Relaxed structures: K

Films of K with (10-10) faces were cut to different thicknesses. Each has the bulk's composition, and bare surfaces. The in-plane lattice was held at the bulk's, and all atoms relaxed.

K (P63/mmc), relaxed in PBE (GPAW):
{"group": "P6_3/mmc", "cell": {"a": 4.657, "c": 15.351}, "sites": [["K", "2a", 0, 0, 0], ["K", "2d", "1/3", "2/3", 0.75]]}

K (P63/mmc), relaxed in PBEsol (SIESTA):
{"group": "P6_3/mmc", "cell": {"a": 4.409, "c": 14.541}, "sites": [["K", "2a", 0, 0, 0], ["K", "2d", "1/3", "2/3", 0.75]]}

The (10-10) surface of K (P63/mmc), 4.1 Å film, relaxed in PBE (GPAW):
4
Lattice="4.6582 0 0 0 15.3541 0 0 0 15.7198" pbc="T T F"
K 0 11.516 6.962
K 2.329 0 7.86
K 2.329 7.677 7.86
K 0 3.839 8.758

The (10-10) surface of K (P63/mmc), 4.1 Å film, relaxed in PBEsol (SIESTA):
4
Lattice="4.4101 0 0 0 14.5304 0 0 0 15.7198" pbc="T T F"
K 0 10.898 7.127
K 2.205 0 7.86
K 2.205 7.265 7.86
K 0 3.633 8.593

The (10-10) surface of K (P63/mmc), 8.2 Å film, relaxed in PBE (GPAW):
8
Lattice="4.6582 0 0 0 15.3541 0 0 0 19.7994" pbc="T T F"
K 0 11.516 6.74
K 2.329 7.683 7.909
K 2.329 15.348 7.909
K 0 3.839 9.075
K 2.329 11.516 10.724
K 0 0.006 11.891
K 0 7.671 11.891
K 2.329 3.839 13.059

The (10-10) surface of K (P63/mmc), 8.2 Å film, relaxed in PBEsol (SIESTA):
8
Lattice="4.4101 0 0 0 14.5304 0 0 0 19.7994" pbc="T T F"
K 0 10.898 7.304
K 2.205 0.014 8.063
K 2.205 7.251 8.063
K 0 3.633 8.809
K 2.205 10.898 10.991
K 0 7.28 11.736
K 0 14.516 11.736
K 2.205 3.633 12.495

The (10-10) surface of K (P63/mmc), 12.2 Å film, relaxed in PBE (GPAW):
12
Lattice="4.6582 0 0 0 15.3541 0 0 0 23.8791" pbc="T T F"
K 0 11.516 6.718
K 2.329 7.704 7.95
K 2.329 15.328 7.95
K 0 3.839 9.196
K 2.329 11.516 10.701
K 0 0 11.94
K 0 7.677 11.94
K 2.329 3.839 13.178
K 0 11.516 14.683
K 2.329 0.027 15.929
K 2.329 7.651 15.929
K 0 3.839 17.161

The (10-10) surface of K (P63/mmc), 12.2 Å film, relaxed in PBEsol (SIESTA):
12
Lattice="4.4101 0 0 0 14.5304 0 0 0 23.8791" pbc="T T F"
K 0 10.898 7.353
K 2.205 7.276 8.247
K 2.205 14.519 8.247
K 0 3.633 9.087
K 2.205 10.898 11.089
K 0 0 11.94
K 0 7.265 11.94
K 2.205 3.633 12.79
K 0 10.898 14.792
K 2.205 0.011 15.632
K 2.205 7.254 15.632
K 0 3.633 16.526

The (10-10) surface of K (P63/mmc), 16.3 Å film, relaxed in PBE (GPAW):
16
Lattice="4.6582 0 0 0 15.3541 0 0 0 27.9587" pbc="T T F"
K 0 11.516 6.735
K 2.329 0.031 7.883
K 2.329 7.646 7.883
K 0 3.839 9.141
K 2.329 11.516 10.698
K 0 0.003 11.943
K 0 7.674 11.943
K 2.329 3.839 13.239
K 0 11.516 14.72
K 2.329 7.68 16.016
K 2.329 15.351 16.016
K 0 3.839 17.261
K 2.329 11.516 18.818
K 0 7.708 20.076
K 0 15.323 20.076
K 2.329 3.839 21.224
